Relaxed structures: TiAl3

The outermost plane of Al on both faces of a (111) film of TiAl3 was replaced by Rh, Ir or Pt. The film has 16 atoms in its cell. They relaxed, at the in-plane lattice that an earlier step gave it.

A (111) film of TiAl3, about 9 Å thick, relaxed in PBEsol (GPAW):
16
Lattice="5.5889 0 0 -2.7945 4.8402 0 0 0 19.8398" pbc="T T F"
Al 0 1.622 6.313
Al -1.389 4.029 6.313
Al 1.389 4.029 6.313
Ti 2.794 1.613 6.639
Al 1.378 0.796 8.744
Al 4.21 0.796 8.744
Al 2.794 3.248 8.744
Ti 0 3.227 8.857
Ti 0 0 10.983
Al -1.378 2.431 11.095
Al 1.378 2.431 11.095
Al 0 4.818 11.095
Ti 2.794 1.613 13.201
Al 0 1.604 13.526
Al -1.405 4.038 13.526
Al 1.405 4.038 13.526

A (111) film of TiAl3, about 9 Å thick, relaxed in r2SCAN-L (VASP):
16
Lattice="5.5889 0 0 -2.7945 4.8402 0 0 0 19.8398" pbc="T T F"
Al 0 1.623 6.336
Al -1.389 4.029 6.336
Al 1.389 4.029 6.336
Ti 2.794 1.613 6.645
Al 1.373 0.793 8.754
Al 4.216 0.793 8.754
Al 2.794 3.254 8.754
Ti 0 3.227 8.851
Ti 0 0 10.988
Al -1.373 2.434 11.086
Al 1.373 2.434 11.086
Al 0 4.813 11.086
Ti 2.794 1.613 13.195
Al 0 1.604 13.504
Al -1.406 4.038 13.504
Al 1.406 4.038 13.504

A (111) film of TiAl3, about 9 Å thick, relaxed in LDA (SIESTA):
16
Lattice="5.5889 0 0 -2.7945 4.8402 0 0 0 19.8398" pbc="T T F"
Al 0 1.622 6.361
Al -1.39 4.029 6.361
Al 1.39 4.029 6.361
Ti 2.794 1.613 6.694
Al 1.378 0.796 8.764
Al 4.211 0.796 8.764
Al 2.794 3.249 8.764
Ti 0 3.227 8.87
Ti 0 0 10.97
Al -1.378 2.431 11.076
Al 1.378 2.431 11.076
Al 0 4.818 11.076
Ti 2.794 1.613 13.146
Al 0 1.605 13.478
Al -1.405 4.038 13.478
Al 1.405 4.038 13.478

A (111) film of TiAl3, about 9 Å thick, with Rh for the outermost Al, relaxed in PBEsol (GPAW):
16
Lattice="5.5889 0 0 -2.7945 4.8402 0 0 0 20.2134" pbc="T T F"
Ti 2.794 1.613 6.668
Rh 0 1.646 6.973
Rh -1.369 4.017 6.973
Rh 1.369 4.017 6.973
Al 1.383 0.798 8.913
Al 4.206 0.798 8.913
Al 2.794 3.244 8.913
Ti 0 3.227 8.991
Ti 0 0 11.222
Al -1.383 2.429 11.3
Al 1.383 2.429 11.3
Al 0 4.823 11.3
Rh 0 1.581 13.24
Rh -1.425 4.05 13.24
Rh 1.425 4.05 13.24
Ti 2.794 1.613 13.545

A (111) film of TiAl3, about 9 Å thick, with Rh for the outermost Al, relaxed in LDA (SIESTA):
16
Lattice="5.5889 0 0 -2.7945 4.8402 0 0 0 20.2134" pbc="T T F"
Ti 2.794 1.613 6.731
Rh 0 1.638 7.022
Rh -1.376 4.021 7.022
Rh 1.376 4.021 7.022
Al 1.381 0.797 8.942
Al 4.208 0.797 8.942
Al 2.794 3.246 8.942
Ti 0 3.227 8.966
Ti 0 0 11.248
Al -1.381 2.43 11.272
Al 1.381 2.43 11.272
Al 0 4.821 11.272
Rh 0 1.589 13.192
Rh -1.418 4.046 13.192
Rh 1.418 4.046 13.192
Ti 2.794 1.613 13.482

A (111) film of TiAl3, about 9 Å thick, with Ir for the outermost Al, relaxed in PBEsol (GPAW):
16
Lattice="5.5889 0 0 -2.7945 4.8402 0 0 0 20.2134" pbc="T T F"
Ti 2.794 1.613 6.647
Ir 0 1.642 6.96
Ir -1.373 4.019 6.96
Ir 1.373 4.019 6.96
Al 1.384 0.799 8.916
Al 4.205 0.799 8.916
Al 2.794 3.242 8.916
Ti 0 3.227 8.978
Ti 0 0 11.236
Al -1.384 2.428 11.297
Al 1.384 2.428 11.297
Al 0 4.825 11.297
Ir 0 1.585 13.253
Ir -1.422 4.048 13.253
Ir 1.422 4.048 13.253
Ti 2.794 1.613 13.567

A (111) film of TiAl3, about 9 Å thick, with Ir for the outermost Al, relaxed in LDA (SIESTA):
16
Lattice="5.5889 0 0 -2.7945 4.8402 0 0 0 20.2134" pbc="T T F"
Ti 2.794 1.613 6.706
Ir 0 1.634 7.01
Ir -1.38 4.023 7.01
Ir 1.38 4.023 7.01
Al 1.385 0.799 8.944
Al 4.204 0.799 8.944
Al 2.794 3.241 8.944
Ti 0 3.227 8.965
Ti 0 0 11.249
Al -1.385 2.427 11.27
Al 1.385 2.427 11.27
Al 0 4.826 11.27
Ir 0 1.593 13.204
Ir -1.415 4.044 13.204
Ir 1.415 4.044 13.204
Ti 2.794 1.613 13.508

A (111) film of TiAl3, about 9 Å thick, with Pt for the outermost Al, relaxed in PBEsol (GPAW):
16
Lattice="5.5889 0 0 -2.7945 4.8402 0 0 0 20.2134" pbc="T T F"
Ti 2.794 1.613 6.642
Pt 0 1.636 6.907
Pt -1.378 4.022 6.907
Pt 1.378 4.022 6.907
Al 1.418 0.819 8.923
Al 4.171 0.819 8.923
Al 2.794 3.203 8.923
Ti 0 3.227 9.062
Ti 0 0 11.151
Al 2.794 0.024 11.291
Al 1.418 2.408 11.291
Al 4.171 2.408 11.291
Pt 0 1.591 13.306
Pt -1.417 4.045 13.306
Pt 1.417 4.045 13.306
Ti 2.794 1.613 13.571

A (111) film of TiAl3, about 9 Å thick, with Pt for the outermost Al, relaxed in LDA (SIESTA):
16
Lattice="5.5889 0 0 -2.7945 4.8402 0 0 0 20.2134" pbc="T T F"
Ti 2.794 1.613 6.693
Pt 0 1.637 6.954
Pt -1.377 4.022 6.954
Pt 1.377 4.022 6.954
Al 1.416 0.817 8.941
Al 4.173 0.817 8.941
Al 2.794 3.205 8.941
Ti 0 3.227 9.073
Ti 0 0 11.14
Al 2.794 0.022 11.272
Al 1.416 2.409 11.272
Al 4.173 2.409 11.272
Pt 0 1.59 13.259
Pt -1.417 4.045 13.259
Pt 1.417 4.045 13.259
Ti 2.794 1.613 13.521
